Relaxed structures: ZrNb5N6

One point defect at a time was put into ZrNb5N6: N vacancy (site 3 of 3); Zr vacancy; Nb vacancy (site 3 of 3). The perfect cell has 48 atoms. Its lattice was held, and the atoms relaxed.

ZrNb5N6 (P-6m2), relaxed in r2SCAN:
{"group": "P-6m2", "cell": {"a": 2.999, "c": 16.726}, "sites": [["N", "2i", "2/3", "1/3", 0.0878], ["N", "2i", "2/3", "1/3", 0.2511], ["N", "2i", "2/3", "1/3", 0.4169], ["Nb", "1d", "1/3", "2/3", 0.5], ["Nb", "2g", 0, 0, 0.3339], ["Nb", "2h", "1/3", "2/3", 0.1674], ["Zr", "1a", 0, 0, 0]]}

ZrNb5N6 (P-6m2), relaxed in PBEsol:
{"group": "P-6m2", "cell": {"a": 2.985, "c": 16.527}, "sites": [["N", "2i", "2/3", "1/3", 0.088], ["N", "2i", "2/3", "1/3", 0.2514], ["N", "2i", "2/3", "1/3", 0.417], ["Nb", "1d", "1/3", "2/3", 0.5], ["Nb", "2g", 0, 0, 0.3341], ["Nb", "2h", "1/3", "2/3", 0.1677], ["Zr", "1a", 0, 0, 0]]}

A neutral N vacancy (site 3 of 3) in ZrNb5N6 (P-6m2), 48-atom cell, relaxed in r2SCAN:
{"group": "P3m1", "cell": {"a": 5.998, "c": 16.726}, "sites": [["N", "1a", 0, 0, 0.0908], ["N", "1a", 0, 0, 0.4144], ["N", "1a", 0, 0, 0.5825], ["N", "1a", 0, 0, 0.7488], ["N", "1a", 0, 0, 0.9128], ["N", "3d", 0.0002, 0.5001, 0.749], ["N", "3d", 0.0002, 0.5001, 0.5824], ["N", "3d", 0.0005, 0.5002, 0.9128], ["N", "3d", 0.0012, 0.5006, 0.2513], ["N", "3d", 0.003, 0.5015, 0.0878], ["N", "3d", 0.5013, 0.0026, 0.4165], ["Nb", "1b", "1/3", "2/3", 0.1684], ["Nb", "1b", "1/3", "2/3", 0.4984], ["Nb", "1b", "1/3", "2/3", 0.833], ["Nb", "1c", "2/3", "1/3", 0.3331], ["Nb", "1c", "2/3", "1/3", 0.666], ["Nb", "3d", 0.1667, 0.3333, 0.6657], ["Nb", "3d", 0.1681, 0.3362, 0.3322], ["Nb", "3d", 0.3334, 0.1667, 0.833], ["Nb", "3d", 0.3336, 0.1668, 0.4989], ["Nb", "3d", 0.3367, 0.1683, 0.1688], ["Zr", "1c", "2/3", "1/3", 0.0012], ["Zr", "3d", 0.1658, 0.3316, 0.0012]]}

A neutral N vacancy (site 3 of 3) in ZrNb5N6 (P-6m2), 48-atom cell, relaxed in PBEsol:
{"group": "P3m1", "cell": {"a": 5.971, "c": 16.527}, "sites": [["N", "1a", 0, 0, 0.0911], ["N", "1a", 0, 0, 0.4144], ["N", "1a", 0, 0, 0.5823], ["N", "1a", 0, 0, 0.7486], ["N", "1a", 0, 0, 0.9126], ["N", "3d", 0.0001, 0.5001, 0.5823], ["N", "3d", 0.0002, 0.5001, 0.7487], ["N", "3d", 0.0004, 0.5002, 0.9127], ["N", "3d", 0.0012, 0.5006, 0.2515], ["N", "3d", 0.003, 0.5015, 0.0879], ["N", "3d", 0.5012, 0.0025, 0.4168], ["Nb", "1b", "1/3", "2/3", 0.1686], ["Nb", "1b", "1/3", "2/3", 0.4983], ["Nb", "1b", "1/3", "2/3", 0.8328], ["Nb", "1c", "2/3", "1/3", 0.3332], ["Nb", "1c", "2/3", "1/3", 0.6658], ["Nb", "3d", 0.1667, 0.3333, 0.6655], ["Nb", "3d", 0.168, 0.336, 0.3325], ["Nb", "3d", 0.3335, 0.1668, 0.4988], ["Nb", "3d", 0.3335, 0.1668, 0.8328], ["Nb", "3d", 0.3366, 0.1683, 0.1689], ["Zr", "1c", "2/3", "1/3", 0.0014], ["Zr", "3d", 0.166, 0.3319, 0.0013]]}

A neutral Zr vacancy in ZrNb5N6 (P-6m2), 48-atom cell, relaxed in r2SCAN:
{"group": "P-6m2", "cell": {"a": 5.998, "c": 16.726}, "sites": [["N", "2h", "1/3", "2/3", 0.0841], ["N", "2h", "1/3", "2/3", 0.2498], ["N", "2h", "1/3", "2/3", 0.4166], ["N", "6n", 0.331, 0.1655, 0.2503], ["N", "6n", 0.3335, 0.1667, 0.4165], ["N", "6n", 0.3418, 0.1709, 0.0874], ["Nb", "1f", "2/3", "1/3", 0.5], ["Nb", "2g", 0, 0, 0.3327], ["Nb", "2i", "2/3", "1/3", 0.168], ["Nb", "3k", 0.1667, 0.3335, 0.5], ["Nb", "6n", 0.0006, 0.5003, 0.3328], ["Nb", "6n", 0.1656, 0.3311, 0.1638], ["Zr", "3j", 0.505, 0.01, 0]]}

A neutral Zr vacancy in ZrNb5N6 (P-6m2), 48-atom cell, relaxed in PBEsol:
{"group": "P-6m2", "cell": {"a": 5.971, "c": 16.527}, "sites": [["N", "2h", "1/3", "2/3", 0.0848], ["N", "2h", "1/3", "2/3", 0.25], ["N", "2h", "1/3", "2/3", 0.4167], ["N", "6n", 0.3307, 0.1653, 0.2506], ["N", "6n", 0.3334, 0.1667, 0.4166], ["N", "6n", 0.3407, 0.1703, 0.0878], ["Nb", "1f", "2/3", "1/3", 0.5], ["Nb", "2g", 0, 0, 0.3331], ["Nb", "2i", "2/3", "1/3", 0.1686], ["Nb", "3k", 0.1668, 0.3335, 0.5], ["Nb", "6n", 0.0006, 0.5003, 0.3331], ["Nb", "6n", 0.1656, 0.3312, 0.1643], ["Zr", "3j", 0.5045, 0.009, 0]]}

A neutral Nb vacancy (site 3 of 3) in ZrNb5N6 (P-6m2), 48-atom cell, relaxed in r2SCAN:
{"group": "P3m1", "cell": {"a": 5.998, "c": 16.726}, "sites": [["N", "1b", "1/3", "2/3", 0.0913], ["N", "1b", "1/3", "2/3", 0.2548], ["N", "1b", "1/3", "2/3", 0.4139], ["N", "1b", "1/3", "2/3", 0.5798], ["N", "1b", "1/3", "2/3", 0.748], ["N", "1b", "1/3", "2/3", 0.9126], ["N", "3d", 0.3294, 0.1647, 0.5809], ["N", "3d", 0.3303, 0.1651, 0.09], ["N", "3d", 0.3331, 0.1665, 0.748], ["N", "3d", 0.3338, 0.1669, 0.9128], ["N", "3d", 0.3466, 0.1733, 0.4166], ["N", "3d", 0.3476, 0.1738, 0.2515], ["Nb", "1a", 0, 0, 0.6645], ["Nb", "1c", "2/3", "1/3", 0.1679], ["Nb", "1c", "2/3", "1/3", 0.4995], ["Nb", "1c", "2/3", "1/3", 0.8326], ["Nb", "3d", 0.0003, 0.5001, 0.6643], ["Nb", "3d", 0.1656, 0.3313, 0.495], ["Nb", "3d", 0.1657, 0.3314, 0.1722], ["Nb", "3d", 0.1667, 0.3335, 0.8326], ["Nb", "3d", 0.507, 0.014, 0.334], ["Zr", "1a", 0, 0, 0.0014], ["Zr", "3d", 0.0012, 0.5006, 0.0018]]}

A neutral Nb vacancy (site 3 of 3) in ZrNb5N6 (P-6m2), 48-atom cell, relaxed in PBEsol:
{"group": "P3m1", "cell": {"a": 5.971, "c": 16.527}, "sites": [["N", "1b", "1/3", "2/3", 0.0912], ["N", "1b", "1/3", "2/3", 0.2545], ["N", "1b", "1/3", "2/3", 0.4145], ["N", "1b", "1/3", "2/3", 0.5799], ["N", "1b", "1/3", "2/3", 0.7478], ["N", "1b", "1/3", "2/3", 0.9124], ["N", "3d", 0.3292, 0.1646, 0.5811], ["N", "3d", 0.3299, 0.165, 0.0899], ["N", "3d", 0.3331, 0.1666, 0.7479], ["N", "3d", 0.3336, 0.1668, 0.9127], ["N", "3d", 0.345, 0.1725, 0.417], ["N", "3d", 0.3463, 0.1731, 0.2514], ["Nb", "1a", 0, 0, 0.6646], ["Nb", "1c", "2/3", "1/3", 0.1678], ["Nb", "1c", "2/3", "1/3", 0.4997], ["Nb", "1c", "2/3", "1/3", 0.8324], ["Nb", "3d", 0.0002, 0.5001, 0.6642], ["Nb", "3d", 0.1656, 0.3312, 0.4953], ["Nb", "3d", 0.1657, 0.3313, 0.1722], ["Nb", "3d", 0.1668, 0.3335, 0.8324], ["Nb", "3d", 0.5057, 0.0115, 0.3343], ["Zr", "1a", 0, 0, 0.0012], ["Zr", "3d", 0.001, 0.5005, 0.0017]]}
